Relaxed structures: ZrGeO4

Biaxial strain was applied to ZrGeO4 in the (001) plane. Positive strain is tensile. Indices refer to the conventional cell of the ordered crystal (P4/nbm). The atoms and the rest of the lattice relaxed, so that the only stress is the imposed one.

ZrGeO4 (P4/nbm), relaxed in rev-vdW-DF2 (VASP):
{"group": "P4/nbm", "origin": 2, "cell": {"a": 5.15, "c": 4.725}, "sites": [["Ge", "2d", 0.25, 0.75, 0.5], ["O", "8m", 0.0654, 0.5654, 0.7535], ["Zr", "2a", 0.25, 0.25, 0]]}

ZrGeO4 (P4/nbm), relaxed in r2SCAN+D3(BJ) (our DFT code):
{"group": "P4/nbm", "origin": 2, "cell": {"a": 5.123, "c": 4.69}, "sites": [["Ge", "2d", 0.25, 0.75, 0.5], ["O", "8m", 0.0667, 0.5667, 0.7524], ["Zr", "2a", 0.25, 0.25, 0]]}

ZrGeO4 (P4/nbm), -1% biaxial strain in the (001) plane, relaxed in HSE06 (our DFT code):
{"group": "P4/nbm", "origin": 2, "cell": {"a": 5.067, "c": 4.719}, "sites": [["Ge", "2d", 0.25, 0.75, 0.5], ["O", "8m", 0.0658, 0.5658, 0.7519], ["Zr", "2a", 0.25, 0.25, 0]]}

ZrGeO4 (P4/nbm), -1% biaxial strain in the (001) plane, relaxed in PBEsol (our DFT code):
{"group": "P4/nbm", "origin": 2, "cell": {"a": 5.066, "c": 4.729}, "sites": [["Ge", "2d", 0.25, 0.75, 0.5], ["O", "8m", 0.0639, 0.5639, 0.7526], ["Zr", "2a", 0.25, 0.25, 0]]}

ZrGeO4 (P4/nbm), -1% biaxial strain in the (001) plane, relaxed in r2SCAN (our DFT code):
{"group": "P4/nbm", "origin": 2, "cell": {"a": 5.086, "c": 4.728}, "sites": [["Ge", "2d", 0.25, 0.75, 0.5], ["O", "8m", 0.066, 0.566, 0.7517], ["Zr", "2a", 0.25, 0.25, 0]]}

ZrGeO4 (P4/nbm), -1% biaxial strain in the (001) plane, relaxed in r2SCAN+D3(BJ) (our DFT code):
{"group": "P4/nbm", "origin": 2, "cell": {"a": 5.072, "c": 4.719}, "sites": [["Ge", "2d", 0.25, 0.75, 0.5], ["O", "8m", 0.0657, 0.5657, 0.7516], ["Zr", "2a", 0.25, 0.25, 0]]}

ZrGeO4 (P4/nbm), +1% biaxial strain in the (001) plane, relaxed in HSE06 (our DFT code):
{"group": "P4/nbm", "origin": 2, "cell": {"a": 5.17, "c": 4.663}, "sites": [["Ge", "2d", 0.25, 0.75, 0.5], ["O", "8m", 0.0678, 0.5678, 0.7534], ["Zr", "2a", 0.25, 0.25, 0]]}

ZrGeO4 (P4/nbm), +1% biaxial strain in the (001) plane, relaxed in PBEsol (our DFT code):
{"group": "P4/nbm", "origin": 2, "cell": {"a": 5.168, "c": 4.67}, "sites": [["Ge", "2d", 0.25, 0.75, 0.5], ["O", "8m", 0.0659, 0.5659, 0.7543], ["Zr", "2a", 0.25, 0.25, 0]]}

ZrGeO4 (P4/nbm), +1% biaxial strain in the (001) plane, relaxed in r2SCAN (our DFT code):
{"group": "P4/nbm", "origin": 2, "cell": {"a": 5.188, "c": 4.671}, "sites": [["Ge", "2d", 0.25, 0.75, 0.5], ["O", "8m", 0.068, 0.568, 0.7532], ["Zr", "2a", 0.25, 0.25, 0]]}

ZrGeO4 (P4/nbm), +1% biaxial strain in the (001) plane, relaxed in r2SCAN+D3(BJ) (our DFT code):
{"group": "P4/nbm", "origin": 2, "cell": {"a": 5.174, "c": 4.661}, "sites": [["Ge", "2d", 0.25, 0.75, 0.5], ["O", "8m", 0.0677, 0.5677, 0.7531], ["Zr", "2a", 0.25, 0.25, 0]]}

ZrGeO4 (P4/nbm), +2% biaxial strain in the (001) plane, relaxed in HSE06 (our DFT code):
{"group": "P4/nbm", "origin": 2, "cell": {"a": 5.221, "c": 4.635}, "sites": [["Ge", "2d", 0.25, 0.75, 0.5], ["O", "8m", 0.0688, 0.5688, 0.7541], ["Zr", "2a", 0.25, 0.25, 0]]}

ZrGeO4 (P4/nbm), +2% biaxial strain in the (001) plane, relaxed in PBEsol (our DFT code):
{"group": "P4/nbm", "origin": 2, "cell": {"a": 5.219, "c": 4.641}, "sites": [["Ge", "2d", 0.25, 0.75, 0.5], ["O", "8m", 0.0669, 0.5669, 0.7551], ["Zr", "2a", 0.25, 0.25, 0]]}

ZrGeO4 (P4/nbm), +2% biaxial strain in the (001) plane, relaxed in r2SCAN (our DFT code):
{"group": "P4/nbm", "origin": 2, "cell": {"a": 5.24, "c": 4.643}, "sites": [["Ge", "2d", 0.25, 0.75, 0.5], ["O", "8m", 0.0689, 0.5689, 0.7539], ["Zr", "2a", 0.25, 0.25, 0]]}

ZrGeO4 (P4/nbm), +2% biaxial strain in the (001) plane, relaxed in rev-vdW-DF2 (VASP):
{"group": "P4/nbm", "origin": 2, "cell": {"a": 5.253, "c": 4.667}, "sites": [["Ge", "2d", 0.25, 0.75, 0.5], ["O", "8m", 0.0673, 0.5673, 0.7551], ["Zr", "2a", 0.25, 0.25, 0]]}

ZrGeO4 (P4/nbm), +2% biaxial strain in the (001) plane, relaxed in r2SCAN+D3(BJ) (our DFT code):
{"group": "P4/nbm", "origin": 2, "cell": {"a": 5.226, "c": 4.633}, "sites": [["Ge", "2d", 0.25, 0.75, 0.5], ["O", "8m", 0.0686, 0.5686, 0.7539], ["Zr", "2a", 0.25, 0.25, 0]]}

ZrGeO4 (P4/nbm), +2% biaxial strain in the (001) plane, other dimensions held, relaxed in HSE06 (our DFT code):
{"group": "P4/nbm", "origin": 2, "cell": {"a": 5.221, "c": 4.691}, "sites": [["Ge", "2d", 0.25, 0.75, 0.5], ["O", "8m", 0.0689, 0.5689, 0.7537], ["Zr", "2a", 0.25, 0.25, 0]]}

ZrGeO4 (P4/nbm), +2% biaxial strain in the (001) plane, other dimensions held, relaxed in PBEsol (our DFT code):
{"group": "P4/nbm", "origin": 2, "cell": {"a": 5.219, "c": 4.7}, "sites": [["Ge", "2d", 0.25, 0.75, 0.5], ["O", "8m", 0.067, 0.567, 0.7547], ["Zr", "2a", 0.25, 0.25, 0]]}

ZrGeO4 (P4/nbm), +2% biaxial strain in the (001) plane, other dimensions held, relaxed in r2SCAN (our DFT code):
{"group": "P4/nbm", "origin": 2, "cell": {"a": 5.24, "c": 4.699}, "sites": [["Ge", "2d", 0.25, 0.75, 0.5], ["O", "8m", 0.069, 0.569, 0.7535], ["Zr", "2a", 0.25, 0.25, 0]]}

ZrGeO4 (P4/nbm), +2% biaxial strain in the (001) plane, other dimensions held, relaxed in r2SCAN+D3(BJ) (our DFT code):
{"group": "P4/nbm", "origin": 2, "cell": {"a": 5.226, "c": 4.69}, "sites": [["Ge", "2d", 0.25, 0.75, 0.5], ["O", "8m", 0.0687, 0.5687, 0.7534], ["Zr", "2a", 0.25, 0.25, 0]]}
